Relaxed structures: KNaMg2F6

The amount of O in KNaMg2F6 was varied, by putting it in place of one F atom (2-fold site) in cells of 20 and 10 atoms. In each cell the atoms and the lattice relaxed.

KNaMg2F6 (P4/mmm), relaxed in r2SCAN (our DFT code):
{"group": "P4/mmm", "cell": {"a": 3.935, "c": 7.866}, "sites": [["F", "1a", 0, 0, 0], ["F", "1b", 0, 0, 0.5], ["F", "4i", 0, 0.5, 0.2429], ["K", "1d", 0.5, 0.5, 0.5], ["Mg", "2g", 0, 0, 0.2464], ["Na", "1c", 0.5, 0.5, 0]]}

O substituting for F (2-fold site) in KNaMg2F6 (P4/mmm), 8.33% O, spin-polarized, relaxed in r2SCAN (our DFT code):
{"group": "I4/mmm", "cell": {"a": 5.572, "c": 15.873}, "sites": [["F", "2b", 0, 0, 0.5], ["F", "4e", 0, 0, 0.2507], ["F", "16m", 0.2495, 0.2495, 0.3773], ["K", "4d", 0, 0.5, 0.25], ["Mg", "4e", 0, 0, 0.1256], ["Mg", "4e", 0, 0, 0.3769], ["Na", "4c", 0, 0.5, 0], ["O", "2a", 0, 0, 0]]}

O substituting for F (2-fold site) in KNaMg2F6 (P4/mmm), 8.33% O, spin-polarized, relaxed in PBEsol (Quantum ESPRESSO):
{"group": "I4/mmm", "cell": {"a": 5.59, "c": 15.903}, "sites": [["F", "2b", 0, 0, 0.5], ["F", "4e", 0, 0, 0.2506], ["F", "16m", 0.2495, 0.2495, 0.3771], ["K", "4d", 0, 0.5, 0.25], ["Mg", "4e", 0, 0, 0.1255], ["Mg", "4e", 0, 0, 0.3768], ["Na", "4c", 0, 0.5, 0], ["O", "2a", 0, 0, 0]]}

O substituting for F (2-fold site) in KNaMg2F6 (P4/mmm), 16.7% O, spin-polarized, relaxed in r2SCAN (our DFT code):
10
Lattice="3.9365 0 0 0 3.9365 0 0 0 8.0481" pbc="T T T"
O 0 0 0
Na 1.968 1.968 0
Mg 0 0 2.031
F 1.968 0 2.002
F 0 1.968 2.002
F 0 0 4.024
K 1.968 1.968 4.024
Mg 0 0 6.017
F 1.968 0 6.046
F 0 1.968 6.046

O substituting for F (2-fold site) in KNaMg2F6 (P4/mmm), 16.7% O, spin-polarized, relaxed in PBEsol (Quantum ESPRESSO):
10
Lattice="3.9515 0 0 0 3.9515 0 0 0 8.0494" pbc="T T T"
O 0 0 0
Na 1.976 1.976 0
Mg 0 0 2.027
F 1.976 0 2.002
F 0 1.976 2.002
F 0 0 4.025
K 1.976 1.976 4.025
Mg 0 0 6.022
F 1.976 0 6.048
F 0 1.976 6.048
